Computed properties of Hf4TiSe10 (C2/m)

The starting structure is that of HfSe2 (P-3m1), with 1/5 of the Hf replaced by Ti in one ordered arrangement.

How was it computed?
PBE+D3(BJ): plane-wave DFT (VASP), gave the structure
r2SCAN: meta-GGA DFT (VASP), at the PBE+D3(BJ) geometry

Computing times, on virtual CPUs of a shared server
Method | k-points | One run
PBE+D3(BJ) (VASP) | 9×6×9 | 6.9 min on 16 CPUs
r2SCAN (VASP) | 9×6×9 | 10 min on 16 CPUs
One run is the wall time to compute the 15-atom cell from scratch, at fixed geometry with those k-points, plus any analysis of its bands, orbitals and charges, which differs between methods.

The density of states is a broadened average over interpolated bands, and can be 20% or more from the value at the Fermi level itself.

Where are the atoms?
The crystal is monoclinic (C2/m). Its primitive cell in extended XYZ format, in Å:
15
Lattice="0 3.674 0 -0.0019 0 6.0272 15.8928 -1.837 -0.0048" pbc="T T T"
Ti 0 1.837 0
Se 11.699 0 1.582
Se 10.63 1.837 4.426
Se 14.916 1.837 1.529
Se 13.866 0 4.439
Se 2.025 1.837 1.583
Se 0.975 0 4.493
Se 5.261 0 1.597
Se 4.192 1.837 4.44
Se 8.481 1.837 1.585
Se 7.41 0 4.437
Hf 9.557 0 6.02
Hf 12.78 1.837 6.016
Hf 3.111 0 0.007
Hf 6.334 1.837 0.003

What does the calculation predict?
Property | PBE+D3(BJ) | r2SCAN
Formation energy (eV/atom) | −1.284 | n/a
Density of states within 0.4 eV of E_F (states/eV per atom) | 0.17 | 0.11